Computed properties of Te4Se5 (P1)

This crystal was built from Te (P3121) by replacing 55.6% of the Te by Se in an ordered pattern.

Method
GPAW relaxed the cell in PBEsol, with GPAW's PBE PAW data sets, plane waves to 450 eV, Gaussian smearing of 0.02 eV.

Computing times, on virtual CPUs of a shared server
Method | k-points | One run
PBEsol (GPAW) | 4×4×4 | 1.7 min on 2 CPUs
r2SCAN (GPAW) | 4×4×4 | 3.5 min on 4 CPUs
One run is the wall time to compute the 9-atom cell from scratch, at fixed geometry with those k-points, plus any analysis of its bands, orbitals and charges, which differs between methods.

Properties
Method | Formation energy (eV/atom) | Bulk modulus (GPa) | Shear modulus (GPa)
PBEsol | −0.015 | 32 | 19

The machine-learned potential PET-MAD-S 1.6 has no result, as it relaxes the crystal to another structure.

Stability
At 0 K, PBEsol finds no imaginary vibration at the zone centre.

Structure
The crystal is triclinic (P1). Its primitive cell in JSON:
{"lattice_angstrom": [[-2.0418, -3.5796, 5.4946], [4.179, -0.0252, 5.5129], [-2.0862, 3.6057, 5.4955]], "species": ["Se", "Se", "Se", "Se", "Se", "Te", "Te", "Te", "Te"], "fractional": [[0.02, 0.2868, 0.0186], [0.6916, 0.9492, 0.7065], [0.4651, 0.4728, 0.7334], [0.8015, 0.8042, 0.0541], [0.5063, 0.2388, 0.2535], [0.3579, 0.6197, 0.3564], [0.1267, 0.1366, 0.3995], [0.8482, 0.5826, 0.5703], [0.1828, 0.9093, 0.9077]]}